Relaxed structures: Sr3ReH7

A uniaxial stress strained Sr3ReH7 along [0001]. Positive strain is tensile. Indices refer to the conventional cell of the ordered crystal (P63/mmc). The atoms and the rest of the lattice relaxed, so that the only stress is the imposed one.

Sr3ReH7 (P63/mmc), -3% uniaxial strain along [0001], relaxed in PBEsol (GPAW):
{"group": "P6_3/mmc", "cell": {"a": 5.476, "c": 12.508}, "sites": [["H", "2c", "1/3", "2/3", 0.25], ["H", "12k", 0.1528, 0.3055, 0.5841], ["Re", "2a", 0, 0, 0], ["Sr", "2b", 0, 0, 0.25], ["Sr", "4f", "1/3", "2/3", 0.0617]]}

Sr3ReH7 (P63/mmc), -1.5% uniaxial strain along [0001], relaxed in PBEsol (GPAW):
{"group": "P6_3/mmc", "cell": {"a": 5.452, "c": 12.702}, "sites": [["H", "2c", "1/3", "2/3", 0.25], ["H", "12k", 0.1527, 0.3054, 0.5837], ["Re", "2a", 0, 0, 0], ["Sr", "2b", 0, 0, 0.25], ["Sr", "4f", "1/3", "2/3", 0.0625]]}

Sr3ReH7 (P63/mmc), +1.5% uniaxial strain along [0001], relaxed in PBEsol (GPAW):
{"group": "P6_3/mmc", "cell": {"a": 5.409, "c": 13.089}, "sites": [["H", "2c", "1/3", "2/3", 0.25], ["H", "12k", 0.1527, 0.3053, 0.5827], ["Re", "2a", 0, 0, 0], ["Sr", "2b", 0, 0, 0.25], ["Sr", "4f", "1/3", "2/3", 0.0638]]}

Sr3ReH7 (P63/mmc), +3% uniaxial strain along [0001], relaxed in PBEsol (GPAW):
{"group": "P6_3/mmc", "cell": {"a": 5.389, "c": 13.282}, "sites": [["H", "2c", "1/3", "2/3", 0.25], ["H", "12k", 0.1527, 0.3053, 0.5822], ["Re", "2a", 0, 0, 0], ["Sr", "2b", 0, 0, 0.25], ["Sr", "4f", "1/3", "2/3", 0.0643]]}

Sr3ReH7 (P63/mmc), +3% uniaxial strain along [0001], other dimensions held, relaxed in PBEsol (GPAW):
{"group": "P6_3/mmc", "cell": {"a": 5.43, "c": 13.282}, "sites": [["H", "2c", "1/3", "2/3", 0.25], ["H", "12k", 0.152, 0.3039, 0.5819], ["Re", "2a", 0, 0, 0], ["Sr", "2b", 0, 0, 0.25], ["Sr", "4f", "1/3", "2/3", 0.0637]]}
